Relaxed structures: In3Ga2AlSb6

In In3Ga2AlSb6, every Sb atom was replaced by N, P or As. Each began in the structure of In3Ga2AlSb6, and the atoms and the lattice relaxed within its symmetry.

In3Ga2AlSb6 (Pmm2), relaxed in PBEsol:
{"group": "Pmm2", "cell": {"a": 4.474, "b": 4.49, "c": 18.926}, "sites": [["Al", "1a", 0, 0, 0.0038], ["Ga", "1a", 0, 0, 0.3372], ["Ga", "1d", 0.5, 0.5, 0.493], ["In", "1a", 0, 0, 0.6596], ["In", "1d", 0.5, 0.5, 0.171], ["In", "1d", 0.5, 0.5, 0.8367], ["Sb", "1b", 0, 0.5, 0.0814], ["Sb", "1b", 0, 0.5, 0.4147], ["Sb", "1b", 0, 0.5, 0.7476], ["Sb", "1c", 0.5, 0, 0.2596], ["Sb", "1c", 0.5, 0, 0.57], ["Sb", "1c", 0.5, 0, 0.9255]]}

In3Ga2AlSb6 (Pmm2), relaxed in r2SCAN+D3(BJ)-ATM:
{"group": "Pmm2", "cell": {"a": 4.475, "b": 4.476, "c": 18.934}, "sites": [["Al", "1a", 0, 0, 0.0037], ["Ga", "1a", 0, 0, 0.3372], ["Ga", "1d", 0.5, 0.5, 0.4927], ["In", "1a", 0, 0, 0.6592], ["In", "1d", 0.5, 0.5, 0.1708], ["In", "1d", 0.5, 0.5, 0.8365], ["Sb", "1b", 0, 0.5, 0.0815], ["Sb", "1b", 0, 0.5, 0.4149], ["Sb", "1b", 0, 0.5, 0.7478], ["Sb", "1c", 0.5, 0, 0.2598], ["Sb", "1c", 0.5, 0, 0.5701], ["Sb", "1c", 0.5, 0, 0.9259]]}

In3Ga2AlN6 (Pmm2), relaxed in PBEsol:
{"group": "Pmm2", "cell": {"a": 3.325, "b": 3.325, "c": 14.247}, "sites": [["Al", "1a", 0, 0, 0.0063], ["Ga", "1a", 0, 0, 0.3378], ["Ga", "1d", 0.5, 0.5, 0.4875], ["In", "1a", 0, 0, 0.656], ["In", "1d", 0.5, 0.5, 0.1694], ["In", "1d", 0.5, 0.5, 0.8431], ["N", "1b", 0, 0.5, 0.0746], ["N", "1b", 0, 0.5, 0.4126], ["N", "1b", 0, 0.5, 0.7495], ["N", "1c", 0.5, 0, 0.2637], ["N", "1c", 0.5, 0, 0.5617], ["N", "1c", 0.5, 0, 0.9379]]}

In3Ga2AlP6 (Pmm2), relaxed in PBEsol:
{"group": "Pmm2", "cell": {"a": 3.998, "b": 3.998, "c": 17.031}, "sites": [["Al", "1a", 0, 0, 0.0043], ["Ga", "1a", 0, 0, 0.3375], ["Ga", "1d", 0.5, 0.5, 0.4915], ["In", "1a", 0, 0, 0.6581], ["In", "1d", 0.5, 0.5, 0.171], ["In", "1d", 0.5, 0.5, 0.8375], ["P", "1b", 0, 0.5, 0.0804], ["P", "1b", 0, 0.5, 0.4145], ["P", "1b", 0, 0.5, 0.7478], ["P", "1c", 0.5, 0, 0.2614], ["P", "1c", 0.5, 0, 0.5677], ["P", "1c", 0.5, 0, 0.9282]]}

In3Ga2AlAs6 (Pmm2), relaxed in PBEsol:
{"group": "Pmm2", "cell": {"a": 4.151, "b": 4.151, "c": 17.639}, "sites": [["Al", "1a", 0, 0, 0.0041], ["As", "1b", 0, 0.5, 0.0803], ["As", "1b", 0, 0.5, 0.4146], ["As", "1b", 0, 0.5, 0.7481], ["As", "1c", 0.5, 0, 0.2604], ["As", "1c", 0.5, 0, 0.5688], ["As", "1c", 0.5, 0, 0.9278], ["Ga", "1a", 0, 0, 0.3371], ["Ga", "1d", 0.5, 0.5, 0.492], ["In", "1a", 0, 0, 0.6588], ["In", "1d", 0.5, 0.5, 0.1705], ["In", "1d", 0.5, 0.5, 0.8375]]}

In3Ga2AlAs6 (Pmm2), relaxed in r2SCAN+D3(BJ)-ATM:
{"group": "Pmm2", "cell": {"a": 4.141, "b": 4.142, "c": 17.649}, "sites": [["Al", "1a", 0, 0, 0.0041], ["As", "1b", 0, 0.5, 0.0802], ["As", "1b", 0, 0.5, 0.4145], ["As", "1b", 0, 0.5, 0.7481], ["As", "1c", 0.5, 0, 0.2606], ["As", "1c", 0.5, 0, 0.5685], ["As", "1c", 0.5, 0, 0.9281], ["Ga", "1a", 0, 0, 0.3372], ["Ga", "1d", 0.5, 0.5, 0.4919], ["In", "1a", 0, 0, 0.6587], ["In", "1d", 0.5, 0.5, 0.1705], ["In", "1d", 0.5, 0.5, 0.8376]]}

In3Ga2AlAs6 (Pmm2), held on the lattice of In3Ga2AlSb6, relaxed in r2SCAN:
{"group": "Pmm2", "cell": {"a": 4.494, "b": 4.494, "c": 19.018}, "sites": [["Al", "1a", 0, 0, 0.0036], ["As", "1b", 0, 0.5, 0.0797], ["As", "1b", 0, 0.5, 0.4145], ["As", "1b", 0, 0.5, 0.749], ["As", "1c", 0.5, 0, 0.2582], ["As", "1c", 0.5, 0, 0.571], ["As", "1c", 0.5, 0, 0.9271], ["Ga", "1a", 0, 0, 0.3362], ["Ga", "1d", 0.5, 0.5, 0.4931], ["In", "1a", 0, 0, 0.6605], ["In", "1d", 0.5, 0.5, 0.1693], ["In", "1d", 0.5, 0.5, 0.8379]]}

In3Ga2AlAs6 (Pmm2), held on the lattice of In3Ga2AlSb6, relaxed in PBEsol:
{"group": "Pmm2", "cell": {"a": 4.474, "b": 4.49, "c": 18.928}, "sites": [["Al", "1a", 0, 0, 0.0036], ["As", "1b", 0, 0.5, 0.0799], ["As", "1b", 0, 0.5, 0.4145], ["As", "1b", 0, 0.5, 0.7488], ["As", "1c", 0.5, 0, 0.2582], ["As", "1c", 0.5, 0, 0.571], ["As", "1c", 0.5, 0, 0.9268], ["Ga", "1a", 0, 0, 0.3362], ["Ga", "1d", 0.5, 0.5, 0.4932], ["In", "1a", 0, 0, 0.6605], ["In", "1d", 0.5, 0.5, 0.1694], ["In", "1d", 0.5, 0.5, 0.8378]]}
